Relaxed structures: Li2O

In Li2O, a fraction x of the Li atoms was replaced by K. Every composition used one cell of 12 atoms with 8 of these sites, and the atoms and the lattice relaxed.

Li2O (Fm-3m), relaxed in LDA (SIESTA):
{"group": "Fm-3m", "cell": {"a": 4.546}, "sites": [["Li", "8c", 0.25, 0.25, 0.25], ["O", "4a", 0, 0, 0]]}

KLi3O2 (Pn-3m), unstable to distortion according to a learned potential, relaxed in PBEsol (VASP):
{"group": "Pn-3m", "origin": 2, "cell": {"a": 5.365}, "sites": [["K", "2a", 0.25, 0.25, 0.25], ["Li", "6d", 0.25, 0.25, 0.75], ["O", "4b", 0, 0, 0]]}

KLi3O2 (Pn-3m), unstable to distortion according to a learned potential, relaxed in r2SCAN (VASP):
{"group": "Pn-3m", "origin": 2, "cell": {"a": 5.374}, "sites": [["K", "2a", 0.25, 0.25, 0.25], ["Li", "6d", 0.25, 0.25, 0.75], ["O", "4b", 0, 0, 0]]}

KLi3O2 (Pn-3m), unstable to distortion according to a learned potential, relaxed in LDA (SIESTA):
{"group": "Pn-3m", "origin": 2, "cell": {"a": 5.298}, "sites": [["K", "2a", 0.25, 0.25, 0.25], ["Li", "6d", 0.25, 0.25, 0.75], ["O", "4b", 0, 0, 0]]}

K5Li3O4 (P-43m), unstable to distortion according to a learned potential, relaxed in HSE06 (VASP):
{"group": "P-43m", "cell": {"a": 5.986}, "sites": [["K", "1a", 0, 0, 0], ["K", "1b", 0.5, 0.5, 0.5], ["K", "3c", 0, 0.5, 0.5], ["Li", "3d", 0, 0, 0.5], ["O", "4e", 0.2416, 0.2416, 0.7584]]}

K5Li3O4 (P-43m), unstable to distortion according to a learned potential, relaxed in LDA (SIESTA):
{"group": "P-43m", "cell": {"a": 5.812}, "sites": [["K", "1a", 0, 0, 0], ["K", "1b", 0.5, 0.5, 0.5], ["K", "3c", 0, 0.5, 0.5], ["Li", "3d", 0, 0, 0.5], ["O", "4e", 0.2418, 0.2418, 0.7582]]}

K3LiO2 (Pn-3m), unstable to distortion according to a learned potential, relaxed in HSE06 (VASP):
{"group": "Pn-3m", "origin": 2, "cell": {"a": 6.153}, "sites": [["K", "6d", 0.25, 0.25, 0.75], ["Li", "2a", 0.25, 0.25, 0.25], ["O", "4b", 0, 0, 0]]}

K3LiO2 (Pn-3m), unstable to distortion according to a learned potential, relaxed in PBEsol (VASP):
{"group": "Pn-3m", "origin": 2, "cell": {"a": 6.104}, "sites": [["K", "6d", 0.25, 0.25, 0.75], ["Li", "2a", 0.25, 0.25, 0.25], ["O", "4b", 0, 0, 0]]}

K3LiO2 (Pn-3m), unstable to distortion according to a learned potential, relaxed in LDA (SIESTA):
{"group": "Pn-3m", "origin": 2, "cell": {"a": 5.971}, "sites": [["K", "6d", 0.25, 0.25, 0.75], ["Li", "2a", 0.25, 0.25, 0.25], ["O", "4b", 0, 0, 0]]}
